Computed properties of C4H12AgN2O6 (C2/c)

This crystal was modelled from C4H12CuN2O6 (C2/c) by replacing Cu by Ag.

How was it computed?
Structure relaxed by rVV10 in our DFT code. Relaxed separately: r2SCAN+D3(BJ) (our DFT code).

Computing times, on virtual CPUs of a shared AMD EPYC server
Method | k-points | One run
rVV10 (our DFT code) | 7×7×3 | 1.9 min on 2 CPUs
r2SCAN+D3(BJ) (our DFT code) | 7×7×3 | 78 s on 2 CPUs
TM (VASP) | 7×7×3 | not given
HSEsol (our DFT code) | 4×4×2 | 67 s on 8 CPUs
HSE06+D3(BJ) (our DFT code) | 7×7×3 | 86 s on 16 CPUs
One run is the wall time to compute the 50-atom cell from scratch, at fixed geometry with those k-points, plus any analysis of its bands, orbitals and charges, which differs between methods.

The formation energy's elemental references include diamond-cubic C. The density of states is a broadened average over interpolated bands, and can be 20% or more from the value at the Fermi level itself.

Where are the atoms?
The crystal is monoclinic, C2/c (No. 15), with a = 14.482 Å, b = 5.581 Å, c = 11.658 Å, β = 114.0°. Its sites are H 8f (0.3736, 0.114, 0.0956), 8f (0.1058, 0.410, 0.2872), 8f (0.0525, 0.373, 0.3899), 8f (0.0416, 0.165, 0.6482), 8f (0.1478, 0.037, 0.7733), 8f (0.3590, 0.055, 0.3624); C 8f (0.1181, 0.106, 0.0923), 8f (0.1206, 0.107, 0.6768); N 8f (0.1151, 0.436, 0.3785); O 8f (0.1533, 0.090, 0.0091), 8f (0.0759, 0.296, 0.1098), 8f (0.3163, 0.199, 0.3260); Ag 4d (1/4, 3/4, 0).

What does the calculation predict?
Property | Method and value
Formation energy (eV/atom) | rVV10 gives −0.634, r2SCAN+D3(BJ) gives −0.627
Volume per atom (Å³) | rVV10 gives 8.61, r2SCAN+D3(BJ) gives 8.36
Bulk modulus (GPa) | r2SCAN+D3(BJ) gives 26
Density of states within 0.4 eV of E_F (states/eV per atom) | rVV10 gives 0.11, r2SCAN+D3(BJ) gives 0.11

It has no band gap in rVV10, and the states at the Fermi level are mainly Ag d and O p. It has none in HSE06+D3(BJ) either.

What is known of its stability?
At 0 K, rVV10 finds no imaginary vibration at the zone centre.